Crystal record: Ga3In2N4Sb (Imm2)

This crystal was modelled from Ga3Al2As4Sb (Imm2; itself made from GaAs by substitution) by replacing Al by In, then replacing As by N.

How was it computed?
Structure relaxed by r2SCAN in our DFT code. Relaxed separately: the hybrid HSE06 (our DFT code) and PBEsol (our DFT code).

Computing times, on virtual CPUs of a shared AMD EPYC server
Method | k-points | One run
r2SCAN (our DFT code) | 8×8×8 | 2.8 min on 1 CPU
PBEsol (our DFT code) | 8×8×8 | 2 min on 1 CPU
MS2 (VASP) | 8×8×8 | not given
HSE06 (our DFT code) | 8×8×8 | 2.9 min on 16 CPUs
HSE12s (our DFT code) | 8×8×8 | 3 min on 16 CPUs
One run is the wall time to compute the 10-atom cell from scratch, at fixed geometry with those k-points, plus any analysis of its bands, orbitals and charges, which differs between methods.

An atom moved by 1.2 Å as the cell relaxed, so its bonds may not be those that it was built with. The cell's proportions changed by 35% as it relaxed. HSE06 tends to make a metal's bands too wide and its moments too large, so a GGA is often nearer to measurement. The density of states is a broadened average over interpolated bands, and can be 20% or more from the value at the Fermi level itself.

What does the calculation predict?
Property | Method and value
Formation energy (eV/atom) | r2SCAN gives −0.201, HSE06 gives −0.092, PBEsol gives −0.140
Volume per atom (Å³) | r2SCAN gives 16.97, HSE06 gives 16.95, PBEsol gives 16.44
Density of states at E_F (states/eV per atom) | r2SCAN gives 0.11, HSE06 gives 0.09, PBEsol gives 0.13
Highest phonon at Γ (cm⁻¹) | r2SCAN gives 669, PBEsol gives 652

It has no band gap in r2SCAN. It has none in HSE06 or HSE12s either.

What is known of its stability?
At 0 K, r2SCAN finds no imaginary vibration at the zone centre, though PBEsol finds it unstable against strain.

Where are the atoms?
The crystal is orthorhombic (Imm2). Its primitive cell in POSCAR format:
Ga3In2N4Sb
1.0
0 3.3048 0
3.2361 0 0
-1.618 1.6524 -15.872
In Ga N Sb
2 3 4 1
Direct
0.7556 0.2444 0.4889
0.1681 0.8319 0.6639
0.0221 0.9779 0.9557
0.4527 0.5473 0.0945
0.5909 0.4091 0.8182
0.2103 0.2897 0.5793
0.6239 0.8761 0.7521
0.0554 0.4446 0.8892
0.4868 0.0132 0.0264
0.8841 0.6159 0.2317